Relaxed structures: Ba2ZrO4

Biaxial strain was applied to Ba2ZrO4 in the (001) plane. Positive strain is tensile. The atoms and the rest of the lattice relaxed, so that the only stress is the imposed one.

Ba2ZrO4 (I4/mmm), relaxed in rVV10 (Quantum ESPRESSO):
{"group": "I4/mmm", "cell": {"a": 4.224, "c": 13.622}, "sites": [["Ba", "4e", 0, 0, 0.3521], ["O", "4c", 0, 0.5, 0], ["O", "4e", 0, 0, 0.1575], ["Zr", "2a", 0, 0, 0]]}

Ba2ZrO4 (I4/mmm), -1.5% biaxial strain in the (001) plane, relaxed in r2SCAN (our DFT code):
{"group": "I4/mmm", "cell": {"a": 4.133, "c": 13.621}, "sites": [["Ba", "4e", 0, 0, 0.3518], ["O", "4c", 0, 0.5, 0], ["O", "4e", 0, 0, 0.1568], ["Zr", "2a", 0, 0, 0]]}

Ba2ZrO4 (I4/mmm), -1.5% biaxial strain in the (001) plane, relaxed in PBEsol (our DFT code):
{"group": "I4/mmm", "cell": {"a": 4.109, "c": 13.47}, "sites": [["Ba", "4e", 0, 0, 0.3521], ["O", "4c", 0, 0.5, 0], ["O", "4e", 0, 0, 0.1578], ["Zr", "2a", 0, 0, 0]]}

Ba2ZrO4 (I4/mmm), -1.5% biaxial strain in the (001) plane, relaxed in rVV10 (Quantum ESPRESSO):
{"group": "I4/mmm", "cell": {"a": 4.161, "c": 13.768}, "sites": [["Ba", "4e", 0, 0, 0.3512], ["O", "4c", 0, 0.5, 0], ["O", "4e", 0, 0, 0.1571], ["Zr", "2a", 0, 0, 0]]}

Ba2ZrO4 (I4/mmm), -1.5% biaxial strain in the (001) plane, relaxed in HSE06 (our DFT code):
{"group": "I4/mmm", "cell": {"a": 4.124, "c": 13.572}, "sites": [["Ba", "4e", 0, 0, 0.3518], ["O", "4c", 0, 0.5, 0], ["O", "4e", 0, 0, 0.1565], ["Zr", "2a", 0, 0, 0]]}

Ba2ZrO4 (I4/mmm), -3% biaxial strain in the (001) plane, relaxed in r2SCAN (our DFT code):
{"group": "I4/mmm", "cell": {"a": 4.07, "c": 13.778}, "sites": [["Ba", "4e", 0, 0, 0.351], ["O", "4c", 0, 0.5, 0], ["O", "4e", 0, 0, 0.1563], ["Zr", "2a", 0, 0, 0]]}

Ba2ZrO4 (I4/mmm), -3% biaxial strain in the (001) plane, relaxed in PBEsol (our DFT code):
{"group": "I4/mmm", "cell": {"a": 4.047, "c": 13.619}, "sites": [["Ba", "4e", 0, 0, 0.3512], ["O", "4c", 0, 0.5, 0], ["O", "4e", 0, 0, 0.1574], ["Zr", "2a", 0, 0, 0]]}

Ba2ZrO4 (I4/mmm), -3% biaxial strain in the (001) plane, relaxed in rVV10 (Quantum ESPRESSO):
{"group": "I4/mmm", "cell": {"a": 4.098, "c": 13.922}, "sites": [["Ba", "4e", 0, 0, 0.3504], ["O", "4c", 0, 0.5, 0], ["O", "4e", 0, 0, 0.1568], ["Zr", "2a", 0, 0, 0]]}

Ba2ZrO4 (I4/mmm), -3% biaxial strain in the (001) plane, relaxed in HSE06 (our DFT code):
{"group": "I4/mmm", "cell": {"a": 4.061, "c": 13.732}, "sites": [["Ba", "4e", 0, 0, 0.3511], ["O", "4c", 0, 0.5, 0], ["O", "4e", 0, 0, 0.1561], ["Zr", "2a", 0, 0, 0]]}

Ba2ZrO4 (I4/mmm), -4.5% biaxial strain in the (001) plane, relaxed in r2SCAN (our DFT code):
{"group": "I4/mmm", "cell": {"a": 4.007, "c": 13.943}, "sites": [["Ba", "4e", 0, 0, 0.3503], ["O", "4c", 0, 0.5, 0], ["O", "4e", 0, 0, 0.1559], ["Zr", "2a", 0, 0, 0]]}

Ba2ZrO4 (I4/mmm), -4.5% biaxial strain in the (001) plane, relaxed in PBEsol (our DFT code):
{"group": "I4/mmm", "cell": {"a": 3.984, "c": 13.78}, "sites": [["Ba", "4e", 0, 0, 0.3505], ["O", "4c", 0, 0.5, 0], ["O", "4e", 0, 0, 0.1569], ["Zr", "2a", 0, 0, 0]]}

Ba2ZrO4 (I4/mmm), -4.5% biaxial strain in the (001) plane, relaxed in rVV10 (Quantum ESPRESSO):
{"group": "I4/mmm", "cell": {"a": 4.034, "c": 14.085}, "sites": [["Ba", "4e", 0, 0, 0.3496], ["O", "4c", 0, 0.5, 0], ["O", "4e", 0, 0, 0.1565], ["Zr", "2a", 0, 0, 0]]}

Ba2ZrO4 (I4/mmm), -4.5% biaxial strain in the (001) plane, relaxed in HSE06 (our DFT code):
{"group": "I4/mmm", "cell": {"a": 3.998, "c": 13.903}, "sites": [["Ba", "4e", 0, 0, 0.3504], ["O", "4c", 0, 0.5, 0], ["O", "4e", 0, 0, 0.1556], ["Zr", "2a", 0, 0, 0]]}

Ba2ZrO4 (I4/mmm), -4.5% biaxial strain in the (001) plane, other dimensions held, relaxed in r2SCAN (our DFT code):
{"group": "I4/mmm", "cell": {"a": 4.007, "c": 13.475}, "sites": [["Ba", "4e", 0, 0, 0.3502], ["O", "4c", 0, 0.5, 0], ["O", "4e", 0, 0, 0.1584], ["Zr", "2a", 0, 0, 0]]}

Ba2ZrO4 (I4/mmm), -4.5% biaxial strain in the (001) plane, other dimensions held, relaxed in PBEsol (our DFT code):
{"group": "I4/mmm", "cell": {"a": 3.984, "c": 13.324}, "sites": [["Ba", "4e", 0, 0, 0.3506], ["O", "4c", 0, 0.5, 0], ["O", "4e", 0, 0, 0.1593], ["Zr", "2a", 0, 0, 0]]}

Ba2ZrO4 (I4/mmm), -4.5% biaxial strain in the (001) plane, other dimensions held, relaxed in rVV10 (Quantum ESPRESSO):
{"group": "I4/mmm", "cell": {"a": 4.034, "c": 13.622}, "sites": [["Ba", "4e", 0, 0, 0.3498], ["O", "4c", 0, 0.5, 0], ["O", "4e", 0, 0, 0.1586], ["Zr", "2a", 0, 0, 0]]}

Ba2ZrO4 (I4/mmm), -4.5% biaxial strain in the (001) plane, other dimensions held, relaxed in HSE06 (our DFT code):
{"group": "I4/mmm", "cell": {"a": 3.998, "c": 13.422}, "sites": [["Ba", "4e", 0, 0, 0.3502], ["O", "4c", 0, 0.5, 0], ["O", "4e", 0, 0, 0.1582], ["Zr", "2a", 0, 0, 0]]}
